Computed properties of MoWGe2Si2 (Aem2)

This crystal was built from MoGeSi (I4mm; itself made from WSi2 by substitution) by making a 2 + 2 superlattice of Mo and W (110) planes.

PBEsol: plane-wave DFT (VASP), gave the structure
MACE-MPA-0: machine-learned potential, relaxed for itself

Computing times, on virtual CPUs of a shared server
Method | k-points | One run
PBEsol (VASP) | 8×8×4 | 3 min on 6 CPUs
MACE-MPA-0 | n/a | under 1 s on 1 CPU
One run is the wall time to compute the 12-atom cell from scratch, at fixed geometry with those k-points, plus any analysis of its bands, orbitals and charges, which differs between methods.

The density of states is a broadened average over interpolated bands, and can be 20% or more from the value at the Fermi level itself.

The crystal is orthorhombic, Aem2 (No. 39), with a = 9.195 Å, b = 4.598 Å, c = 8.007 Å. Its sites are Si 4c (0.375, 1/4, 0.412), 4c (0.125, 1/4, 0.911); Ge 4c (0.374, 1/4, 0.085), 4c (0.124, 1/4, 0.585); W 4c (0.625, 1/4, 0.253); Mo 4c (0.125, 1/4, 0.253).

Property | Method and value
Formation energy (eV/atom) | PBEsol gives −0.304, MACE-MPA-0 gives −0.217
Volume per atom (Å³) | PBEsol gives 14.10, MACE-MPA-0 gives 14.45
Bulk modulus (GPa) | MACE-MPA-0 gives 201
Density of states within 0.4 eV of E_F (states/eV per atom) | PBEsol gives 0.18

It has no band gap in PBEsol, and the states at the Fermi level are mainly Mo d and W d.

At 0 K, MACE-MPA-0 finds no imaginary vibration in a supercell of 48 atoms.